Relaxed structures: KLaNb2O6

Shear strain was applied to KLaNb2O6 between [001] and [100]. The strain is the decrease of the right angle between them, in hundredths of a radian. Only the atoms relaxed in the strained cells.

KLaNb2O6 (P4/mmm), +1.8% shear strain between [001] and [100], relaxed in r2SCAN:
{"group": "P2/m", "cell": {"a": 4.047, "b": 4.047, "c": 8.01, "beta": 91.03}, "sites": [["K", "1e", 0.5, 0.5, 0], ["La", "1h", 0.5, 0.5, 0.5], ["Nb", "2m", 0.0018, 0, 0.752], ["O", "1a", 0, 0, 0], ["O", "1c", 0, 0, 0.5], ["O", "2m", 0.4985, 0, 0.2688], ["O", "2n", 0.0016, 0.5, 0.7312]]}

KLaNb2O6 (P4/mmm), +1.8% shear strain between [001] and [100], relaxed in PBE:
{"group": "P2/m", "cell": {"a": 4.071, "b": 4.071, "c": 8.053, "beta": 91.03}, "sites": [["K", "1e", 0.5, 0.5, 0], ["La", "1h", 0.5, 0.5, 0.5], ["Nb", "2m", 0.0014, 0, 0.7514], ["O", "1a", 0, 0, 0], ["O", "1c", 0, 0, 0.5], ["O", "2m", 0.4987, 0, 0.269], ["O", "2n", 0.0012, 0.5, 0.7311]]}

KLaNb2O6 (P4/mmm), +3.6% shear strain between [001] and [100], relaxed in r2SCAN:
{"group": "P2/m", "cell": {"a": 4.047, "b": 4.047, "c": 8.011, "beta": 92.06}, "sites": [["K", "1e", 0.5, 0.5, 0], ["La", "1h", 0.5, 0.5, 0.5], ["Nb", "2m", 0.0036, 0, 0.7521], ["O", "1a", 0, 0, 0], ["O", "1c", 0, 0, 0.5], ["O", "2m", 0.4969, 0, 0.2687], ["O", "2n", 0.0034, 0.5, 0.7313]]}

KLaNb2O6 (P4/mmm), +3.6% shear strain between [001] and [100], relaxed in PBE:
{"group": "P2/m", "cell": {"a": 4.071, "b": 4.071, "c": 8.054, "beta": 92.06}, "sites": [["K", "1e", 0.5, 0.5, 0], ["La", "1h", 0.5, 0.5, 0.5], ["Nb", "2m", 0.0029, 0, 0.7515], ["O", "1a", 0, 0, 0], ["O", "1c", 0, 0, 0.5], ["O", "2m", 0.4974, 0, 0.2689], ["O", "2n", 0.0024, 0.5, 0.7312]]}

KLaNb2O6 (P4/mmm), +5.4% shear strain between [001] and [100], relaxed in r2SCAN:
{"group": "P2/m", "cell": {"a": 4.048, "b": 4.047, "c": 8.013, "beta": 93.09}, "sites": [["K", "1e", 0.5, 0.5, 0], ["La", "1h", 0.5, 0.5, 0.5], ["Nb", "2m", 0.0055, 0, 0.7522], ["O", "1a", 0, 0, 0], ["O", "1c", 0, 0, 0.5], ["O", "2m", 0.4953, 0, 0.2687], ["O", "2n", 0.0052, 0.5, 0.7315]]}

KLaNb2O6 (P4/mmm), +5.4% shear strain between [001] and [100], relaxed in PBE:
{"group": "P2/m", "cell": {"a": 4.072, "b": 4.071, "c": 8.055, "beta": 93.09}, "sites": [["K", "1e", 0.5, 0.5, 0], ["La", "1h", 0.5, 0.5, 0.5], ["Nb", "2m", 0.0044, 0, 0.7516], ["O", "1a", 0, 0, 0], ["O", "1c", 0, 0, 0.5], ["O", "2m", 0.496, 0, 0.2689], ["O", "2n", 0.0038, 0.5, 0.7313]]}
